Relaxed structures: Nb2WSe2Te4

One point defect at a time was put into Nb2WSe2Te4: Se vacancy (site 2 of 2); Nb vacancy (site 1 of 2); Nb vacancy (site 2 of 2). The perfect cell has 36 atoms. Its lattice was held, and the atoms relaxed.

A neutral Se vacancy (site 2 of 2) in Nb2WSe2Te4 (P3m1), 36-atom cell, relaxed in r2SCAN+rVV10:
{"group": "P3m1", "cell": {"a": 7.055, "c": 21.442}, "sites": [["Nb", "1a", 0, 0, 0.671], ["Nb", "1b", "1/3", "2/3", 0.0062], ["Nb", "3d", 0.3253, 0.1626, 0.0064], ["Nb", "3d", 0.5065, 0.0129, 0.6708], ["Se", "1a", 0, 0, 0.4227], ["Se", "3d", 0.0021, 0.501, 0.2789], ["Se", "3d", 0.5026, 0.0052, 0.4274], ["Te", "1a", 0, 0, 0.0975], ["Te", "1a", 0, 0, 0.9168], ["Te", "1b", "1/3", "2/3", 0.5859], ["Te", "1b", "1/3", "2/3", 0.7555], ["Te", "3d", 0.3321, 0.1661, 0.5816], ["Te", "3d", 0.3326, 0.1663, 0.7598], ["Te", "3d", 0.5002, 0.0003, 0.0941], ["Te", "3d", 0.5005, 0.0009, 0.9193], ["W", "1b", "1/3", "2/3", 0.3535], ["W", "3d", 0.3353, 0.1677, 0.3526]]}

A neutral Se vacancy (site 2 of 2) in Nb2WSe2Te4 (P3m1), 36-atom cell, relaxed in rVV10:
{"group": "P3m1", "cell": {"a": 7.153, "c": 21.442}, "sites": [["Nb", "1a", 0, 0, 0.6705], ["Nb", "1b", "1/3", "2/3", 0.0084], ["Nb", "3d", 0.005, 0.5025, 0.6701], ["Nb", "3d", 0.3233, 0.1617, 0.0088], ["Se", "1a", 0, 0, 0.4227], ["Se", "3d", 0.002, 0.501, 0.2754], ["Se", "3d", 0.5027, 0.0053, 0.4266], ["Te", "1a", 0, 0, 0.1024], ["Te", "1a", 0, 0, 0.9168], ["Te", "1b", "1/3", "2/3", 0.5793], ["Te", "1b", "1/3", "2/3", 0.761], ["Te", "3d", 0.3333, 0.1666, 0.5809], ["Te", "3d", 0.3339, 0.167, 0.7593], ["Te", "3d", 0.5001, 0.0003, 0.0977], ["Te", "3d", 0.5006, 0.0011, 0.9203], ["W", "1b", "1/3", "2/3", 0.3515], ["W", "3d", 0.3336, 0.1668, 0.3505]]}

A neutral Nb vacancy (site 1 of 2) in Nb2WSe2Te4 (P3m1), 36-atom cell, relaxed in r2SCAN+rVV10:
{"group": "P3m1", "cell": {"a": 7.055, "c": 21.442}, "sites": [["Nb", "1a", 0, 0, 0.6704], ["Nb", "3d", 0.3482, 0.1741, 0.0059], ["Nb", "3d", 0.5074, 0.0147, 0.6704], ["Se", "1a", 0, 0, 0.2789], ["Se", "1a", 0, 0, 0.4274], ["Se", "3d", 0.0001, 0.5, 0.4275], ["Se", "3d", 0.5, 0, 0.279], ["Te", "1a", 0, 0, 0.0904], ["Te", "1a", 0, 0, 0.9217], ["Te", "1b", "1/3", "2/3", 0.5859], ["Te", "1b", "1/3", "2/3", 0.7543], ["Te", "3d", 0.0022, 0.5011, 0.9172], ["Te", "3d", 0.3319, 0.166, 0.7596], ["Te", "3d", 0.3326, 0.1663, 0.5812], ["Te", "3d", 0.5003, 0.0007, 0.0957], ["W", "1b", "1/3", "2/3", 0.3532], ["W", "3d", 0.3334, 0.1667, 0.3532]]}

A neutral Nb vacancy (site 1 of 2) in Nb2WSe2Te4 (P3m1), 36-atom cell, relaxed in rVV10:
{"group": "P3m1", "cell": {"a": 7.153, "c": 21.442}, "sites": [["Nb", "1a", 0, 0, 0.6701], ["Nb", "3d", 0.347, 0.1735, 0.0079], ["Nb", "3d", 0.5051, 0.0101, 0.6702], ["Se", "1a", 0, 0, 0.2758], ["Se", "1a", 0, 0, 0.4272], ["Se", "3d", 0, 0.5, 0.4273], ["Se", "3d", 0.5, 0, 0.276], ["Te", "1a", 0, 0, 0.094], ["Te", "1a", 0, 0, 0.9222], ["Te", "1b", "1/3", "2/3", 0.583], ["Te", "1b", "1/3", "2/3", 0.7567], ["Te", "3d", 0.0005, 0.5003, 0.0989], ["Te", "3d", 0.0022, 0.5011, 0.9179], ["Te", "3d", 0.3323, 0.1661, 0.7606], ["Te", "3d", 0.3328, 0.1664, 0.5798], ["W", "1b", "1/3", "2/3", 0.3517], ["W", "3d", 0.3333, 0.1666, 0.3516]]}

A neutral Nb vacancy (site 2 of 2) in Nb2WSe2Te4 (P3m1), 36-atom cell, relaxed in r2SCAN+rVV10:
{"group": "P3m1", "cell": {"a": 7.055, "c": 21.442}, "sites": [["Nb", "1b", "1/3", "2/3", 0.0058], ["Nb", "3d", 0.3475, 0.1738, 0.0054], ["Nb", "3d", 0.5071, 0.0143, 0.6715], ["Se", "1a", 0, 0, 0.2784], ["Se", "1a", 0, 0, 0.4268], ["Se", "3d", 0, 0.5, 0.2785], ["Se", "3d", 0.0001, 0.5, 0.427], ["Te", "1a", 0, 0, 0.0902], ["Te", "1a", 0, 0, 0.9217], ["Te", "1b", "1/3", "2/3", 0.5869], ["Te", "1b", "1/3", "2/3", 0.7557], ["Te", "3d", 0.0007, 0.5003, 0.0949], ["Te", "3d", 0.0018, 0.5009, 0.9166], ["Te", "3d", 0.3323, 0.1662, 0.5824], ["Te", "3d", 0.3328, 0.1664, 0.7605], ["W", "1b", "1/3", "2/3", 0.3527], ["W", "3d", 0.3333, 0.1667, 0.3527]]}

A neutral Nb vacancy (site 2 of 2) in Nb2WSe2Te4 (P3m1), 36-atom cell, relaxed in rVV10:
{"group": "P3m1", "cell": {"a": 7.153, "c": 21.442}, "sites": [["Nb", "1b", "1/3", "2/3", 0.0078], ["Nb", "3d", 0.3447, 0.1723, 0.0074], ["Nb", "3d", 0.5065, 0.0129, 0.6709], ["Se", "1a", 0, 0, 0.2756], ["Se", "1a", 0, 0, 0.4269], ["Se", "3d", 0, 0.5, 0.2758], ["Se", "3d", 0.0001, 0.5001, 0.4271], ["Te", "1a", 0, 0, 0.0944], ["Te", "1a", 0, 0, 0.9214], ["Te", "1b", "1/3", "2/3", 0.5847], ["Te", "1b", "1/3", "2/3", 0.7566], ["Te", "3d", 0.0005, 0.5002, 0.0982], ["Te", "3d", 0.0015, 0.5008, 0.9172], ["Te", "3d", 0.3321, 0.166, 0.5806], ["Te", "3d", 0.3321, 0.166, 0.7611], ["W", "1b", "1/3", "2/3", 0.3513], ["W", "3d", 0.3333, 0.1667, 0.3513]]}
